Relaxed structures: NbW2Si6

Films of NbW2Si6 with (001) faces were cut to different thicknesses. Each has the bulk's composition, and bare surfaces. Indices refer to the conventional cell of the ordered crystal (C2/m). On the tetragonal axes of the simpler crystal in which Nb and W aren't told apart, (001) is of the type {114}. The in-plane lattice was held at the bulk's, and all atoms relaxed.

The (001) surface of NbW2Si6 (C2/m), 4.5 Å film, relaxed in PBE (GPAW):
9
Lattice="6.5064 0.0003 0 -1.6204 4.2962 0 0 0 17.0089" pbc="T T F"
Si 5.303 2 6.772
Si 3.239 3.675 6.997
Si 2.829 1.067 7.459
W 0.98 2.823 7.782
Nb 0.415 0.157 8.504
W 4.737 1.787 9.227
Si 2.888 3.543 9.55
Si 2.478 0.934 10.012
Si 0.414 2.61 10.236

The (001) surface of NbW2Si6 (C2/m), 9.0 Å film, relaxed in PBE (GPAW):
18
Lattice="6.5064 0.0003 0 -1.6204 4.2962 0 0 0 21.5254" pbc="T T F"
Si 3.409 3.739 6.688
W 1.167 2.894 7.224
Si 5.258 1.983 7.401
Si 2.899 1.093 7.84
Nb 0.422 0.159 8.408
Si 2.826 3.52 9.07
Si 0.425 2.614 9.557
W 4.507 1.7 9.965
Si 2.053 0.774 10.522
Si 4.494 4.149 11.003
W 2.041 3.223 11.561
Si -0.384 2.309 11.968
Si 3.721 1.404 12.455
Nb 1.239 0.467 13.118
Si 3.648 3.83 13.685
Si 1.289 2.94 14.124
W 5.38 2.029 14.301
Si 3.138 1.184 14.837

The (001) surface of NbW2Si6 (C2/m), 13.5 Å film, relaxed in PBE (GPAW):
27
Lattice="6.5064 0.0003 0 -1.6204 4.2962 0 0 0 26.0419" pbc="T T F"
Si 3.396 3.735 6.665
W 1.153 2.889 7.232
Si 5.235 1.974 7.43
Si 2.891 1.09 7.844
Nb 0.416 0.157 8.378
Si 2.832 3.522 9.057
Si 0.415 2.61 9.568
W 4.505 1.699 9.987
Si 2.066 0.779 10.497
Si 4.501 4.151 10.994
W 2.062 3.231 11.523
Si -0.392 2.306 12.022
Si 3.686 1.39 12.503
Nb 1.246 0.47 13.021
Si 3.692 3.846 13.539
Si 1.264 2.93 14.02
W 5.316 2.005 14.519
Si 2.876 1.085 15.048
Si 0.425 0.16 15.545
W 2.872 3.537 16.054
Si 0.457 2.626 16.474
Si 4.545 1.714 16.985
Nb 2.075 0.783 17.664
Si 4.487 4.146 18.198
Si 2.143 3.262 18.612
W -0.282 2.347 18.81
Si 3.981 1.502 19.377

The (001) surface of NbW2Si6 (C2/m), 18.1 Å film, relaxed in PBE (GPAW):
36
Lattice="6.5064 0.0003 0 -1.6204 4.2962 0 0 0 30.5584" pbc="T T F"
Si 3.389 3.732 6.66
W 1.146 2.886 7.234
Si 5.224 1.971 7.429
Si 2.889 1.09 7.841
Nb 0.415 0.156 8.371
Si 2.83 3.521 9.056
Si 0.413 2.609 9.57
W 4.501 1.698 9.987
Si 2.066 0.779 10.493
Si 4.503 4.152 10.988
W 2.061 3.231 11.525
Si -0.394 2.305 12.026
Si 3.69 1.392 12.507
Nb 1.248 0.471 13.007
Si 3.699 3.849 13.534
Si 1.254 2.927 14.029
W 5.317 2.005 14.529
Si 2.889 1.09 15.028
Si 0.433 0.163 15.53
W 2.891 3.544 16.03
Si 0.448 2.623 16.529
Si 4.509 1.701 17.025
Nb 2.074 0.782 17.551
Si 4.518 4.158 18.052
Si 2.096 3.244 18.532
W -0.359 2.318 19.033
Si 3.705 1.397 19.57
Si 1.256 0.474 20.066
W 3.707 3.852 20.571
Si 1.289 2.94 20.988
Si 5.378 2.029 21.502
Nb 2.907 1.097 22.188
Si 0.433 0.163 22.717
Si 2.984 3.579 23.129
W 0.555 2.663 23.324
Si 4.819 1.817 23.898
